Relaxed structures: W6Mo

The amount of Ta in W6Mo was varied, by putting it in place of one Mo atom in cells of 49 and 28 atoms. In each cell the atoms and the lattice relaxed.

W6Mo (Fmmm), relaxed in r2SCAN:
{"group": "Fmmm", "cell": {"a": 3.164, "b": 4.481, "c": 31.349}, "sites": [["Mo", "4a", 0, 0, 0], ["W", "8i", 0, 0, 0.1427], ["W", "8i", 0, 0, 0.2857], ["W", "8i", 0, 0, 0.4288]]}

W6Mo (Fmmm), relaxed in HSE06:
{"group": "Fmmm", "cell": {"a": 3.158, "b": 4.462, "c": 31.302}, "sites": [["Mo", "4a", 0, 0, 0], ["W", "8i", 0, 0, 0.1426], ["W", "8i", 0, 0, 0.2857], ["W", "8i", 0, 0, 0.4289]]}

Ta substituting for Mo in W6Mo (Fmmm), 14.3% Ta, relaxed in r2SCAN:
{"group": "C2/m", "cell": {"a": 7.762, "b": 31.372, "c": 6.903, "beta": 111.96}, "sites": [["Mo", "4i", 0.071, 0.5, 0.714], ["Mo", "4i", 0.1435, 0, 0.4306], ["Mo", "4i", 0.2127, 0.5, 0.1441], ["Ta", "2a", 0, 0, 0], ["W", "4g", 0, 0.143, 0], ["W", "4g", 0, 0.2857, 0], ["W", "4g", 0, 0.4286, 0], ["W", "8j", 0.0713, 0.0714, 0.7145], ["W", "8j", 0.0714, 0.3572, 0.7143], ["W", "8j", 0.0715, 0.2143, 0.7144], ["W", "8j", 0.1428, 0.4285, 0.4286], ["W", "8j", 0.1429, 0.1429, 0.4288], ["W", "8j", 0.143, 0.2857, 0.4287], ["W", "8j", 0.2142, 0.3571, 0.1432], ["W", "8j", 0.2144, 0.2143, 0.1429], ["W", "8j", 0.2158, 0.0719, 0.1437]]}

Ta substituting for Mo in W6Mo (Fmmm), 14.3% Ta, relaxed in PBEsol:
{"group": "C2/m", "cell": {"a": 7.726, "b": 31.209, "c": 6.874, "beta": 112.01}, "sites": [["Mo", "4i", 0.0708, 0.5, 0.7139], ["Mo", "4i", 0.1434, 0, 0.4305], ["Mo", "4i", 0.2129, 0.5, 0.1441], ["Ta", "2a", 0, 0, 0], ["W", "4g", 0, 0.1429, 0], ["W", "4g", 0, 0.2858, 0], ["W", "4g", 0, 0.4287, 0], ["W", "8j", 0.0714, 0.0714, 0.7144], ["W", "8j", 0.0715, 0.3573, 0.7143], ["W", "8j", 0.0715, 0.2143, 0.7144], ["W", "8j", 0.1428, 0.4287, 0.4286], ["W", "8j", 0.1429, 0.1428, 0.4288], ["W", "8j", 0.143, 0.2857, 0.4287], ["W", "8j", 0.2142, 0.3572, 0.1432], ["W", "8j", 0.2144, 0.2143, 0.1429], ["W", "8j", 0.2158, 0.0717, 0.1437]]}

Ta substituting for Mo in W6Mo (Fmmm), 25% Ta, relaxed in r2SCAN:
{"group": "C2/m", "cell": {"a": 8.965, "b": 6.341, "c": 15.858, "beta": 98.11}, "sites": [["Mo", "2b", 0, 0.5, 0], ["Mo", "4e", 0.25, 0.25, 0], ["Ta", "2a", 0, 0, 0], ["W", "4i", 0.0715, 0.5, 0.2857], ["W", "4i", 0.0715, 0, 0.2861], ["W", "4i", 0.1427, 0.5, 0.5714], ["W", "4i", 0.143, 0, 0.5713], ["W", "4i", 0.2136, 0, 0.8569], ["W", "4i", 0.2148, 0.5, 0.8569], ["W", "8j", 0.036, 0.2514, 0.1442], ["W", "8j", 0.1072, 0.25, 0.4287], ["W", "8j", 0.1785, 0.25, 0.714]]}

Ta substituting for Mo in W6Mo (Fmmm), 25% Ta, relaxed in PBEsol:
{"group": "C2/m", "cell": {"a": 8.918, "b": 6.307, "c": 15.791, "beta": 98.11}, "sites": [["Mo", "2b", 0, 0.5, 0], ["Mo", "4e", 0.25, 0.25, 0], ["Ta", "2a", 0, 0, 0], ["W", "4i", 0.0714, 0, 0.286], ["W", "4i", 0.0714, 0.5, 0.2857], ["W", "4i", 0.1427, 0.5, 0.5714], ["W", "4i", 0.1429, 0, 0.5713], ["W", "4i", 0.2139, 0, 0.857], ["W", "4i", 0.2147, 0.5, 0.857], ["W", "8j", 0.0359, 0.2513, 0.1439], ["W", "8j", 0.1072, 0.25, 0.4287], ["W", "8j", 0.1786, 0.25, 0.7141]]}

Ta substituting for Mo in W6Mo (Fmmm), 25% Ta, relaxed in HSE06:
{"group": "C2/m", "cell": {"a": 8.946, "b": 6.33, "c": 15.821, "beta": 98.12}, "sites": [["Mo", "2b", 0, 0.5, 0], ["Mo", "4e", 0.25, 0.25, 0], ["Ta", "2a", 0, 0, 0], ["W", "4i", 0.0714, 0.5, 0.2856], ["W", "4i", 0.0715, 0, 0.286], ["W", "4i", 0.1427, 0.5, 0.5714], ["W", "4i", 0.143, 0, 0.5713], ["W", "4i", 0.2136, 0, 0.8572], ["W", "4i", 0.2151, 0.5, 0.8572], ["W", "8j", 0.036, 0.2517, 0.1441], ["W", "8j", 0.1072, 0.25, 0.4287], ["W", "8j", 0.1785, 0.25, 0.7141]]}
